Relaxed structures: CdZn3S2Se2

One point defect at a time was put into strained CdZn3S2Se2: S vacancy (next to 3 Cd and 1 Zn); Se interstitial. The perfect cell has 32 atoms. Its lattice was held, and the atoms relaxed.

CdZn3S2Se2 (Cm), under +2.4% of biaxial strain in the (11-20) plane (on the ordered crystal's own axes), relaxed in PBEsol:
{"group": "Cm", "cell": {"a": 7.026, "b": 3.888, "c": 13.52, "beta": 99.98}, "sites": [["Cd", "2a", 0.2458, 0, 0.7561], ["S", "2a", 0.1895, 0.5, 0.0629], ["S", "2a", 0.4443, 0.5, 0.8322], ["Se", "2a", 0.1892, 0, 0.5564], ["Se", "2a", 0.4384, 0, 0.3051], ["Zn", "2a", 0.0016, 0, 0.0081], ["Zn", "2a", 0.2452, 0.5, 0.239], ["Zn", "2a", 0.496, 0, 0.4903]]}

A neutral S vacancy (next to 3 Cd and 1 Zn) in CdZn3S2Se2 (Cm), under +2.4% of biaxial strain in the (11-20) plane (on the ordered crystal's own axes), 32-atom cell, relaxed in PBEsol:
31
Lattice="0 0 7.7761 -1.2172 6.9202 3.8881 -13.5201 0 -3.8881" pbc="T T T"
S -12.93 1.299 -1.944
Zn -10.606 1.685 -1.944
Zn -0.021 0.008 0.04
Se -6.211 1.322 -0.018
Se -9.953 3.023 0
Zn -7.493 3.423 0.003
S -13.547 4.756 -0.018
Zn -11.192 5.159 -0.018
S -12.92 1.275 1.944
Zn -10.564 1.668 1.944
S -2.899 2.981 1.944
Zn -0.614 3.399 1.944
Zn -13.567 3.52 1.944
Se -6.846 4.769 1.944
Se -10.566 6.481 1.944
Zn -8.107 6.9 1.944
Zn -0.021 0.008 3.849
Se -6.211 1.322 3.906
Se -9.953 3.023 3.888
Zn -7.493 3.423 3.885
S -13.547 4.756 3.906
Zn -11.192 5.159 3.906
S -3.522 6.56 3.943
Cd -3.56 1.972 4.298
Se -6.822 4.742 5.832
Cd -4.096 4.828 5.832
Se -10.5 6.489 5.832
Zn -7.999 6.909 5.832
Cd -3.56 1.972 7.366
S -3.522 6.56 7.721
Cd -4.168 5.172 9.72

A neutral Se interstitial in CdZn3S2Se2 (Cm), under +2.4% of biaxial strain in the (11-20) plane (on the ordered crystal's own axes), 32-atom cell, relaxed in PBEsol:
33
Lattice="0 0 7.7761 -1.2172 6.9202 3.8881 -13.5201 0 -3.8881" pbc="T T T"
S -12.891 1.272 -1.964
Zn -10.682 1.764 -1.93
Zn -14.033 3.341 -1.932
Se -6.324 1.461 0.01
Cd -3.58 1.599 0.028
Se -10.001 3.072 -0.019
S -13.528 4.702 -0.017
Zn -11.255 5.178 -0.007
Zn -6.969 0.054 1.901
S -12.879 1.276 1.887
Zn -10.6 1.706 1.916
Zn -14.049 3.4 1.926
Se -7.673 4.814 1.877
Se -10.772 6.547 1.964
S -2.726 2.62 2.149
Se -5.671 5.938 2.442
S -3.193 6.51 3.819
Zn -14.547 6.887 3.829
Zn -13.26 0.005 3.863
Se -6.363 1.39 3.86
Se -10.047 3.028 3.897
Zn -7.651 3.473 3.929
S -13.559 4.673 3.9
Zn -11.282 5.146 3.905
Cd -3.719 1.216 4.253
Cd -4.162 5.076 5.62
Zn -7.227 0.277 5.839
S -2.834 2.961 5.835
Se -6.844 4.877 5.754
Se -10.588 6.496 5.821
Zn -7.591 3.505 7.603
S -3.251 6.354 7.607
Cd -3.444 4.876 9.579
